Relaxed structures: GdScSi

Biaxial strain was applied to GdScSi in the (001) plane. Positive strain is tensile. The atoms and the rest of the lattice relaxed, so that the only stress is the imposed one.

GdScSi (I4/mmm), spin-polarized, relaxed in PBEsol (VASP):
{"group": "I4/mmm", "cell": {"a": 4.167, "c": 15.452}, "sites": [["Gd", "4e", 0, 0, 0.1779], ["Sc", "4c", 0, 0.5, 0], ["Si", "4e", 0, 0, 0.3745]]}

GdScSi (I4/mmm), +1.5% biaxial strain in the (001) plane, spin-polarized, relaxed in PBEsol (VASP):
{"group": "I4/mmm", "cell": {"a": 4.23, "c": 15.345}, "sites": [["Gd", "4e", 0, 0, 0.1774], ["Sc", "4c", 0, 0.5, 0], ["Si", "4e", 0, 0, 0.3745]]}

GdScSi (I4/mmm), +3% biaxial strain in the (001) plane, spin-polarized, relaxed in PBEsol (VASP):
{"group": "I4/mmm", "cell": {"a": 4.292, "c": 15.237}, "sites": [["Gd", "4e", 0, 0, 0.1769], ["Sc", "4c", 0, 0.5, 0], ["Si", "4e", 0, 0, 0.3746]]}

GdScSi (I4/mmm), +4.5% biaxial strain in the (001) plane, spin-polarized, relaxed in PBEsol (VASP):
{"group": "I4/mmm", "cell": {"a": 4.355, "c": 15.138}, "sites": [["Gd", "4e", 0, 0, 0.1764], ["Sc", "4c", 0, 0.5, 0], ["Si", "4e", 0, 0, 0.3747]]}

GdScSi (I4/mmm), +4.5% biaxial strain in the (001) plane, other dimensions held, spin-polarized, relaxed in PBEsol (VASP):
{"group": "I4/mmm", "cell": {"a": 4.355, "c": 15.452}, "sites": [["Gd", "4e", 0, 0, 0.1764], ["Sc", "4c", 0, 0.5, 0], ["Si", "4e", 0, 0, 0.3753]]}
